Relaxed structures: YInSc4N6

One point defect at a time was put into YInSc4N6: N vacancy (site 1 of 4); N vacancy (site 2 of 4); In-on-Sc antisite (site 2 of 2). The perfect cell has 24 atoms. Its lattice was held, and the atoms relaxed.

A neutral N vacancy (site 1 of 4) in YInSc4N6 (Cmmm), 24-atom cell, relaxed in LDA (VASP):
{"group": "C2/m", "cell": {"a": 9.09, "b": 9.091, "c": 7.182, "beta": 108.44}, "sites": [["In", "4i", 0.2421, 0.5, 0.9993], ["N", "2a", 0, 0, 0], ["N", "4e", 0.25, 0.25, 0], ["N", "4i", 0.1632, 0, 0.6535], ["N", "4i", 0.1638, 0.5, 0.6551], ["N", "8j", 0.0853, 0.252, 0.3407], ["Sc", "4i", 0.0832, 0, 0.3392], ["Sc", "4i", 0.0904, 0.5, 0.3544], ["Sc", "8j", 0.1653, 0.2488, 0.6612], ["Y", "4g", 0, 0.2451, 0]]}

A neutral N vacancy (site 2 of 4) in YInSc4N6 (Cmmm), 24-atom cell, relaxed in LDA (VASP):
{"group": "C2/m", "cell": {"a": 9.09, "b": 9.091, "c": 7.182, "beta": 108.44}, "sites": [["In", "4g", 0, 0.2421, 0], ["N", "2b", 0, 0.5, 0], ["N", "4e", 0.25, 0.25, 0], ["N", "4i", 0.163, 0, 0.6586], ["N", "4i", 0.1664, 0.5, 0.6582], ["N", "8j", 0.086, 0.25, 0.345], ["Sc", "4i", 0.0834, 0.5, 0.3388], ["Sc", "4i", 0.0897, 0, 0.3529], ["Sc", "8j", 0.1652, 0.251, 0.6607], ["Y", "4i", 0.2452, 0.5, 0.0002]]}

A neutral In-on-Sc antisite (site 2 of 2) in YInSc4N6 (Cmmm), 24-atom cell, relaxed in LDA (VASP):
24
Lattice="0.0003 -6.4277 0 -6.4277 0.0003 0 1.6068 1.6068 -6.8134" pbc="T T T"
In -4.803 -4.803 -6.809
Y -1.605 -4.822 -6.8
N -0.002 -3.211 -6.79
Y -4.822 -1.605 -6.8
N -3.211 -0.002 -6.79
N -4.79 -4.79 -4.49
N -1.66 -4.768 -4.467
Sc -3.212 -3.212 -4.483
Sc -0.001 -3.213 -4.506
N -4.768 -1.66 -4.467
N -1.639 -1.639 -4.483
Sc -3.213 -0.001 -4.506
In -0.002 -0.002 -4.521
Sc -4.825 -4.825 -2.302
Sc -1.609 -4.819 -2.301
N -3.213 -3.213 -2.336
N 0.001 -3.216 -2.343
Sc -4.819 -1.609 -2.301
Sc -1.603 -1.603 -2.305
N -3.216 0.001 -2.343
N -0.001 -0.001 -2.276
N -4.819 -4.819 -0.063
N -1.608 -1.608 -0.074
In -3.23 -3.23 -0.019
